Relaxed structures: Mg2NiCu3

One point defect at a time was put into Mg2NiCu3: Mg vacancy; Cu vacancy; Ni-on-Cu antisite. The perfect cell has 24 atoms. Its lattice was held, and the atoms relaxed.

A neutral Mg vacancy in Mg2NiCu3 (R-3m), 24-atom cell, relaxed in r2SCAN:
{"group": "R3m", "cell": {"a": 9.706, "c": 12.094}, "sites": [["Cu", "9b", 0.0825, 0.1651, 0.1651], ["Cu", "9b", 0.1683, 0.0841, 0.8363], ["Cu", "18c", 0.0803, 0.4118, 0.1664], ["Mg", "3a", 0, 0, 0.3874], ["Mg", "9b", 0.0008, 0.5004, 0.6272], ["Mg", "9b", 0.028, 0.514, 0.3668], ["Ni", "3a", 0, 0, 0.9995], ["Ni", "9b", 0.012, 0.506, 0.0006]]}

A neutral Mg vacancy in Mg2NiCu3 (R-3m), 24-atom cell, relaxed in PBEsol:
{"group": "R3m", "cell": {"a": 9.679, "c": 12.055}, "sites": [["Cu", "9b", 0.0826, 0.1651, 0.1651], ["Cu", "9b", 0.1682, 0.0841, 0.8362], ["Cu", "18c", 0.0806, 0.4121, 0.1664], ["Mg", "3a", 0, 0, 0.3885], ["Mg", "9b", 0.0008, 0.5004, 0.6271], ["Mg", "9b", 0.0297, 0.5148, 0.3665], ["Ni", "3a", 0, 0, 0.9996], ["Ni", "9b", 0.0116, 0.5058, 0.0005]]}

A neutral Cu vacancy in Mg2NiCu3 (R-3m), 24-atom cell, relaxed in r2SCAN:
{"group": "C2/m", "cell": {"a": 9.819, "b": 9.706, "c": 6.903, "beta": 90.93}, "sites": [["Cu", "2a", 0, 0, 0], ["Cu", "4f", 0.25, 0.25, 0.5], ["Cu", "8j", 0.1224, 0.3768, 0.2436], ["Cu", "8j", 0.1252, 0.1259, 0.2495], ["Mg", "4i", 0.1227, 0.5, 0.625], ["Mg", "4i", 0.1234, 0, 0.6263], ["Mg", "8j", 0.1276, 0.2502, 0.8724], ["Ni", "4h", 0, 0.2526, 0.5], ["Ni", "4i", 0.2496, 0, 0.9988]]}

A neutral Cu vacancy in Mg2NiCu3 (R-3m), 24-atom cell, relaxed in PBEsol:
{"group": "C2/m", "cell": {"a": 9.788, "b": 9.679, "c": 6.883, "beta": 90.9}, "sites": [["Cu", "2a", 0, 0, 0], ["Cu", "4f", 0.25, 0.25, 0.5], ["Cu", "8j", 0.1221, 0.3767, 0.2434], ["Cu", "8j", 0.1252, 0.1259, 0.2496], ["Mg", "4i", 0.1227, 0.5, 0.6253], ["Mg", "4i", 0.1237, 0, 0.6264], ["Mg", "8j", 0.1274, 0.2504, 0.8726], ["Ni", "4h", 0, 0.2525, 0.5], ["Ni", "4i", 0.2498, 0, 0.9991]]}

A neutral Ni-on-Cu antisite in Mg2NiCu3 (R-3m), 24-atom cell, relaxed in r2SCAN:
{"group": "C2/m", "cell": {"a": 9.819, "b": 9.706, "c": 6.903, "beta": 90.93}, "sites": [["Cu", "2a", 0, 0, 0], ["Cu", "4f", 0.25, 0.25, 0.5], ["Cu", "8j", 0.1239, 0.3752, 0.249], ["Cu", "8j", 0.1252, 0.1249, 0.2498], ["Mg", "4i", 0.1216, 0.5, 0.6301], ["Mg", "4i", 0.1239, 0, 0.6279], ["Mg", "8j", 0.1256, 0.2519, 0.8745], ["Ni", "2b", 0, 0.5, 0], ["Ni", "4h", 0, 0.2494, 0.5], ["Ni", "4i", 0.2488, 0.5, 0.9998]]}

A neutral Ni-on-Cu antisite in Mg2NiCu3 (R-3m), 24-atom cell, relaxed in PBEsol:
{"group": "C2/m", "cell": {"a": 9.788, "b": 9.679, "c": 6.883, "beta": 90.9}, "sites": [["Cu", "2a", 0, 0, 0], ["Cu", "4f", 0.25, 0.25, 0.5], ["Cu", "8j", 0.1241, 0.3752, 0.249], ["Cu", "8j", 0.1252, 0.1249, 0.2499], ["Mg", "4i", 0.1218, 0.5, 0.6299], ["Mg", "4i", 0.124, 0, 0.6278], ["Mg", "8j", 0.1255, 0.252, 0.8746], ["Ni", "2b", 0, 0.5, 0], ["Ni", "4h", 0, 0.2495, 0.5], ["Ni", "4i", 0.2489, 0.5, 0.9998]]}
